VPt2S3Se3 (P3m1)

This crystal was derived from SnPt2S3Se3 (P3m1; itself made from PtSe2 by substitution) by replacing Sn by V.

rev-vdW-DF2: plane-wave DFT (VASP), gave the structure

Computing times, on virtual CPUs of a shared Intel Xeon server
Method | k-points | One run
rev-vdW-DF2 (VASP) | 10×10×2 | not given
r2SCAN (GPAW) | 10×10×2 | 9.6 min on 8 CPUs
One run is the wall time to compute the 9-atom cell from scratch, at fixed geometry with those k-points, plus any analysis of its bands, orbitals and charges, which differs between methods.

The formation energy's elemental references include the S8 molecule. The density of states is a broadened average over interpolated bands, and can be 20% or more from the value at the Fermi level itself. The spins were started parallel, and another order may lie lower.

data_VPt2S3Se3
_symmetry_space_group_name_H-M 'P3m1'
_symmetry_Int_Tables_number 156
_cell_length_a 3.572
_cell_length_b 3.572
_cell_length_c 15.903
_cell_angle_alpha 90
_cell_angle_beta 90
_cell_angle_gamma 120
loop_
_atom_site_label
_atom_site_fract_x
_atom_site_fract_y
_atom_site_fract_z
S1 0.3333 0.6667 0.9203
S2 0.6667 0.3333 0.4101
S3 0.3333 0.6667 0.2551
Se1 0.6667 0.3333 0.7575
Se2 0.3333 0.6667 0.5735
Se3 0.6667 0.3333 0.0865
V1 0 0 0.6655
Pt1 0 0 0.9988
Pt2 0 0 0.3325

Property | rev-vdW-DF2
Formation energy (eV/atom) | −0.510
Spin moment per atom (μB) | 0.12
Volume per atom (Å³) | 19.53
Density of states at E_F (states/eV per atom) | 0.29

It has no band gap in rev-vdW-DF2, and the states at the Fermi level are mainly V d.